Relaxed structures from a DFT study of Ge (Fd-3m) with Sn on 1.56% of the Ge sites (6.8×10²⁰ cm⁻³); periodic array of neutral dopants, at the undoped r2SCAN lattice

They can include metastable forms, forms that only their symmetry keeps from distorting, and reference structures, such as a clean host or a free molecule. Many lattices were held, and may come from another functional.

A doped cell (63 Ge and 1 Sn atoms), relaxed in r2SCAN on the undoped crystal's lattice:
64
Lattice="11.353 0 0 0 11.353 0 0 0 11.353" pbc="T T T"
Ge 0.734 0.709 0.731
Ge 6.365 0.715 0.731
Ge 3.549 3.552 0.709
Ge 9.225 3.572 0.73
Ge 0.71 6.389 0.707
Ge 6.389 6.39 0.707
Ge 3.551 9.227 0.707
Ge 9.227 9.205 0.73
Ge 4.958 2.134 2.14
Ge 10.645 2.13 2.129
Ge 2.128 4.969 2.125
Ge 7.808 4.98 2.137
Ge 4.968 7.807 2.126
Ge 10.644 7.797 2.139
Ge 2.143 10.644 2.14
Ge 7.808 10.647 2.128
Ge 3.55 0.713 3.544
Ge 9.224 0.713 3.547
Ge 0.713 3.55 3.545
Ge 6.389 3.552 3.548
Ge 3.546 6.389 3.545
Ge 9.226 6.388 3.544
Ge 0.711 9.226 3.547
Ge 6.387 9.224 3.545
Ge 2.143 2.131 4.954
Ge 7.809 2.133 4.967
Ge 4.969 4.97 4.965
Ge 10.647 4.982 4.953
Ge 2.13 7.81 4.966
Ge 7.807 7.794 4.952
Ge 4.957 10.646 4.952
Ge 10.645 10.648 4.965
Ge 0.734 0.715 6.363
Ge 6.365 0.709 6.361
Ge 3.551 3.551 6.384
Ge 9.232 3.573 6.363
Ge 0.71 6.391 6.384
Ge 6.388 6.385 6.383
Ge 3.55 9.227 6.383
Ge 9.221 9.204 6.36
Ge 10.716 2.201 7.734
Ge 7.732 10.571 7.728
Ge 4.969 2.131 7.806
Ge 2.14 4.98 7.803
Ge 7.809 4.969 7.805
Ge 4.956 7.794 7.801
Ge 10.642 7.809 7.804
Ge 2.133 10.646 7.804
Ge 3.549 0.713 9.223
Sn 9.223 0.708 9.226
Ge 0.734 3.571 9.221
Ge 6.367 3.573 9.228
Ge 3.549 6.388 9.222
Ge 9.225 6.389 9.222
Ge 0.733 9.204 9.222
Ge 6.364 9.204 9.218
Ge 2.131 2.132 10.642
Ge 4.958 4.982 10.643
Ge 10.645 4.971 10.64
Ge 2.142 7.797 10.64
Ge 7.808 7.81 10.639
Ge 4.969 10.648 10.64
Ge 7.734 2.203 10.716
Ge 10.721 10.571 10.716
